Computed properties of CdSn5S6 (Pm)

This crystal was derived from CdSn5O6 (Pm; itself made from SnO by substitution) by replacing O by S.

We optimised the atoms and lattice with plane-wave rVV10 in our DFT code, keeping the symmetry. We then ran the hybrid HSE06 (VASP) and TASK (GPAW) on the result.

Computing times, on virtual CPUs of a shared Intel Xeon (Granite Rapids) server
Method | k-points | One run
rVV10 (our DFT code) | 4×6×2 | 3.1 min on 1 CPU
TASK (GPAW) | 4×6×2 | not given
HSE06 (VASP) | 2×3×1 | not given
One run is the wall time to compute the 12-atom cell from scratch, at fixed geometry with those k-points, plus any analysis of its bands, orbitals and charges, which differs between methods.

An atom moved by 1.3 Å as the cell relaxed, so its bonds may not be those that it was built with. The HSE06 k-mesh misses a band edge, which was reached by a step of 0.44 eV along the rVV10 bands. The formation energy's elemental references include the S8 molecule. The geometry comes from the rVV10 functional, which tends to make lattice constants too large, by up to about 3%.

The crystal is monoclinic, Pm (No. 6), with a = 6.028 Å, b = 4.086 Å, c = 12.364 Å, β = 98.3°. Its sites are S 1a (0.780, 0, 0.7658), 1b (0.142, 1/2, 0.9804), 1a (0.874, 0, 0.4215), 1b (0.212, 1/2, 0.6496), 1a (0.688, 0, 0.1167), 1b (0.316, 1/2, 0.3130); Cd 1b (0.752, 1/2, 0.2910); Sn 1a (0.233, 0, 0.8000), 1b (0.702, 1/2, 0.9546), 1a (0.311, 0, 0.4630), 1b (0.765, 1/2, 0.6114), 1a (0.225, 0, 0.1330). Cd has 6 S at 2.64 to 3.37 Å.

Property | Method and value
Band gap (eV) | rVV10 gives 0.59, HSE06 gives 1.07, TASK gives 1.25
Formation energy (eV/atom) | rVV10 gives −0.598
Volume per atom (Å³) | rVV10 gives 25.11
Harmonic-mean electron mass (m_e) | rVV10 gives 0.338
Harmonic-mean hole mass (m_e) | rVV10 gives 0.43

In rVV10 the gap is indirect; the valence edge is mainly S p and Sn s.